Relaxed structures: TaVO5

Films of TaVO5 with (010) faces were cut to different thicknesses. Each has the bulk's composition, and bare surfaces. Indices refer to the conventional cell of the ordered crystal (P21/m). The in-plane lattice was held at the bulk's, and all atoms relaxed.

TaVO5 (P21/m), relaxed in r2SCAN:
{"group": "P2_1/m", "cell": {"a": 3.93, "b": 3.714, "c": 12.359, "beta": 90.14}, "sites": [["O", "2e", 0.0001, 0.25, 0.9336], ["O", "2e", 0.0066, 0.75, 0.7332], ["O", "2e", 0.0098, 0.25, 0.5648], ["O", "2e", 0.4886, 0.25, 0.1118], ["O", "2e", 0.4999, 0.25, 0.4072], ["Ta", "2e", 0.044, 0.75, 0.8864], ["V", "2e", 0.0976, 0.75, 0.5926]]}

TaVO5 (P21/m), relaxed in r2SCAN+rVV10:
{"group": "P2_1/m", "cell": {"a": 3.91, "b": 3.707, "c": 12.348, "beta": 90.11}, "sites": [["O", "2e", 0.0001, 0.75, 0.0662], ["O", "2e", 0.0066, 0.75, 0.7331], ["O", "2e", 0.0092, 0.25, 0.565], ["O", "2e", 0.4882, 0.25, 0.1116], ["O", "2e", 0.4974, 0.25, 0.4077], ["Ta", "2e", 0.0399, 0.75, 0.8863], ["V", "2e", 0.0974, 0.75, 0.5925]]}

The (010) surface of TaVO5 (P21/m), 3.7 Å film, relaxed in r2SCAN:
14
Lattice="12.3599 0.0036 0 -0.0112 3.9299 0 0 0 14.8697" pbc="T T F"
O 6.686 0.19 6.34
O 1.345 2.016 6.348
O 11.677 0.09 6.368
O 4.909 2.09 6.546
Ta 1.325 3.861 6.807
O 3.229 0.117 6.999
V 4.951 3.64 6.977
V 7.397 0.294 7.893
O 9.119 3.817 7.871
Ta 11.023 0.073 8.063
O 7.439 1.843 8.324
O 11.004 1.918 8.521
O 5.662 3.744 8.53
O 0.671 3.844 8.502

The (010) surface of TaVO5 (P21/m), 3.7 Å film, relaxed in r2SCAN+rVV10:
14
Lattice="12.3476 0.0079 0 -0.0099 3.9102 0 0 0 14.8697" pbc="T T F"
O 6.692 0.188 6.344
O 1.337 2.001 6.334
O 11.654 0.079 6.373
O 4.91 2.072 6.539
Ta 1.323 3.862 6.798
O 3.225 0.112 6.992
V 4.949 3.625 6.97
V 7.388 0.294 7.9
O 9.112 3.806 7.878
Ta 11.015 0.056 8.072
O 7.427 1.847 8.331
O 11.001 1.917 8.535
O 5.646 3.73 8.525
O 0.684 3.839 8.497

The (010) surface of TaVO5 (P21/m), 5.6 Å film, relaxed in r2SCAN:
21
Lattice="12.3599 0.0036 0 -0.0112 3.9299 0 0 0 16.7394" pbc="T T F"
O 5.107 2.164 5.623
O 1.439 2.009 6.043
O 3.383 0.137 6.279
Ta 1.464 3.797 6.52
O 11.941 0.155 6.73
V 4.845 3.224 6.751
O 6.377 0.206 6.934
O 9.075 0.155 8.37
Ta 10.954 0.28 8.37
V 7.34 0.549 8.37
O 7.381 2.145 8.37
O 10.987 2.146 8.37
O 4.525 2.476 8.37
O 1.699 3.677 8.37
O 6.377 0.206 9.805
O 11.941 0.155 10.009
V 4.845 3.224 9.988
Ta 1.464 3.797 10.219
O 3.383 0.137 10.461
O 1.439 2.009 10.697
O 5.107 2.164 11.116

The (010) surface of TaVO5 (P21/m), 5.6 Å film, relaxed in r2SCAN+rVV10:
21
Lattice="12.3476 0.0079 0 -0.0099 3.9102 0 0 0 16.7394" pbc="T T F"
O 5.098 2.146 5.622
O 1.441 2.003 6.045
O 3.383 0.141 6.291
Ta 1.459 3.803 6.519
O 11.921 0.158 6.716
V 4.84 3.2 6.757
O 6.37 0.204 6.937
O 9.074 0.158 8.37
Ta 10.95 0.259 8.37
V 7.335 0.543 8.37
O 7.377 2.142 8.37
O 11.005 2.137 8.37
O 4.519 2.441 8.37
O 1.683 3.691 8.37
O 6.37 0.204 9.803
O 11.921 0.158 10.023
V 4.84 3.2 9.983
Ta 1.459 3.803 10.221
O 3.383 0.141 10.448
O 1.441 2.003 10.695
O 5.098 2.146 11.117

The (010) surface of TaVO5 (P21/m), 7.5 Å film, relaxed in r2SCAN:
28
Lattice="12.3599 0.0036 0 -0.0112 3.9299 0 0 0 18.609" pbc="T T F"
O 1.275 2.017 6.204
O 3.191 0.116 6.417
O 11.685 0.103 6.428
O 6.584 0.12 6.512
Ta 1.273 3.845 6.618
O 4.832 2.062 6.69
V 4.841 3.643 6.92
O 9.054 0.087 7.93
Ta 10.929 0.179 8.141
V 7.313 0.408 8.097
O 7.273 1.995 8.219
O 10.997 2.046 8.324
O 0.97 3.887 8.438
O 5.173 3.924 8.599
O 7.176 0.01 10.01
O 11.379 0.047 10.171
O 1.352 1.888 10.285
O 5.076 1.938 10.39
V 5.036 3.525 10.512
Ta 1.42 3.754 10.468
O 3.295 3.847 10.679
V 7.508 0.291 11.689
O 7.517 1.872 11.919
Ta 11.076 0.089 11.991
O 5.764 3.814 12.098
O 0.664 3.83 12.181
O 9.157 3.817 12.192
O 11.074 1.917 12.405

The (010) surface of TaVO5 (P21/m), 7.5 Å film, relaxed in PBE:
28
Lattice="12.4636 0 0 -0.0125 3.9854 0 0 0 18.609" pbc="T T F"
O 1.32 2.052 6.226
O 3.237 0.13 6.384
O 11.83 0.116 6.401
O 6.636 0.126 6.502
Ta 1.314 3.874 6.627
O 4.876 2.106 6.687
V 4.882 3.696 6.923
O 9.149 0.096 7.865
Ta 11.028 0.225 8.108
V 7.404 0.42 8.077
O 7.369 2.018 8.199
O 11.085 2.082 8.276
O 1.015 3.933 8.461
O 5.18 3.977 8.618
O 7.271 0.009 9.991
O 11.436 0.053 10.148
O 1.367 1.903 10.333
O 5.082 1.968 10.41
V 5.047 3.565 10.532
Ta 1.423 3.76 10.501
O 3.302 3.889 10.744
V 7.569 0.29 11.686
O 7.575 1.88 11.922
Ta 11.137 0.112 11.982
O 5.815 3.86 12.107
O 0.621 3.87 12.208
O 9.214 3.856 12.225
O 11.131 1.933 12.383

The (010) surface of TaVO5 (P21/m), 7.5 Å film, relaxed in r2SCAN+rVV10:
28
Lattice="12.3476 0.0079 0 -0.0099 3.9102 0 0 0 18.609" pbc="T T F"
O 1.259 2.003 6.187
O 3.179 0.11 6.431
O 11.652 0.099 6.429
O 6.577 0.116 6.511
Ta 1.26 3.845 6.61
O 4.824 2.042 6.696
V 4.835 3.625 6.924
O 9.042 0.084 7.941
Ta 10.918 0.152 8.149
V 7.302 0.405 8.098
O 7.259 1.993 8.223
O 10.988 2.033 8.347
O 0.953 3.874 8.427
O 5.171 3.907 8.599
O 7.167 0.011 10.01
O 11.385 0.044 10.182
O 1.349 1.885 10.262
O 5.078 1.925 10.386
V 5.036 3.514 10.511
Ta 1.419 3.766 10.46
O 3.296 3.834 10.668
V 7.503 0.293 11.685
O 7.514 1.876 11.913
Ta 11.078 0.074 11.999
O 5.76 3.802 12.098
O 0.685 3.82 12.18
O 9.159 3.808 12.178
O 11.079 1.915 12.422

The (010) surface of TaVO5 (P21/m), 9.3 Å film, relaxed in r2SCAN:
35
Lattice="12.3599 0.0036 0 -0.0112 3.9299 0 0 0 20.4787" pbc="T T F"
O 1.298 2.018 5.993
O 3.269 0.092 6.331
O 5.017 2.076 6.331
O 11.709 0.067 6.52
Ta 1.299 3.854 6.451
O 6.789 0.11 6.632
V 4.982 3.634 6.712
O 9.103 0.038 8.29
Ta 10.994 0.131 8.293
V 7.333 0.335 8.329
O 1.141 3.855 8.29
O 7.283 1.924 8.433
O 11.096 2.001 8.391
O 5.173 3.809 8.428
O 1.345 1.828 10.239
O 4.994 1.835 10.239
V 4.995 3.415 10.239
Ta 1.387 3.647 10.239
O 3.267 3.801 10.239
O 6.882 3.874 10.239
O 11.643 3.92 10.239
O 7.283 1.924 12.046
O 11.096 2.001 12.088
O 5.173 3.809 12.05
O 9.103 0.038 12.189
Ta 10.994 0.131 12.186
V 7.333 0.335 12.15
O 1.141 3.855 12.189
O 6.789 0.11 13.847
V 4.982 3.634 13.766
O 11.709 0.067 13.959
Ta 1.299 3.854 14.027
O 3.269 0.092 14.147
O 5.017 2.076 14.148
O 1.298 2.018 14.485

The (010) surface of TaVO5 (P21/m), 9.3 Å film, relaxed in PBE:
35
Lattice="12.4636 0 0 -0.0125 3.9854 0 0 0 20.4787" pbc="T T F"
O 1.313 2.063 5.963
O 3.299 0.109 6.283
O 5.06 2.133 6.259
Ta 1.323 3.887 6.428
O 11.821 0.076 6.518
O 6.839 0.127 6.607
V 5.019 3.69 6.678
O 9.174 0.035 8.263
Ta 11.073 0.16 8.285
V 7.393 0.342 8.312
O 1.201 3.882 8.278
O 7.356 1.94 8.425
O 11.154 2.024 8.383
O 5.196 3.838 8.409
O 1.357 1.837 10.239
O 5.024 1.857 10.239
V 5.027 3.448 10.239
Ta 1.399 3.659 10.239
O 3.292 3.836 10.239
O 6.927 3.923 10.239
O 11.743 3.967 10.239
O 7.356 1.94 12.054
O 11.154 2.024 12.096
O 5.196 3.838 12.07
O 9.174 0.035 12.216
Ta 11.073 0.16 12.194
V 7.393 0.342 12.166
O 1.201 3.882 12.201
V 5.019 3.69 13.8
O 6.839 0.127 13.871
O 11.821 0.076 13.961
Ta 1.323 3.887 14.051
O 3.299 0.109 14.196
O 5.06 2.133 14.22
O 1.313 2.063 14.515

The (010) surface of TaVO5 (P21/m), 9.3 Å film, relaxed in r2SCAN+rVV10:
35
Lattice="12.3476 0.0079 0 -0.0099 3.9102 0 0 0 20.4787" pbc="T T F"
O 1.295 2.002 5.992
O 3.265 0.086 6.346
O 5.014 2.054 6.342
O 11.691 0.065 6.516
Ta 1.295 3.855 6.453
O 6.788 0.105 6.638
V 4.981 3.615 6.718
O 9.097 0.039 8.3
Ta 10.987 0.112 8.294
V 7.327 0.333 8.334
O 1.129 3.851 8.29
O 7.273 1.924 8.439
O 11.1 1.995 8.395
O 5.17 3.796 8.432
O 1.341 1.83 10.239
O 4.991 1.822 10.239
V 4.992 3.403 10.239
Ta 1.384 3.655 10.239
O 3.265 3.791 10.239
O 6.879 3.855 10.239
O 11.632 3.906 10.239
O 7.273 1.924 12.04
O 5.17 3.796 12.047
V 7.327 0.333 12.145
O 11.1 1.995 12.084
O 9.097 0.039 12.179
Ta 10.987 0.112 12.185
O 1.129 3.851 12.188
O 6.788 0.105 13.841
V 4.981 3.615 13.76
O 11.691 0.065 13.963
Ta 1.295 3.855 14.026
O 3.265 0.086 14.133
O 5.014 2.054 14.137
O 1.295 2.002 14.486
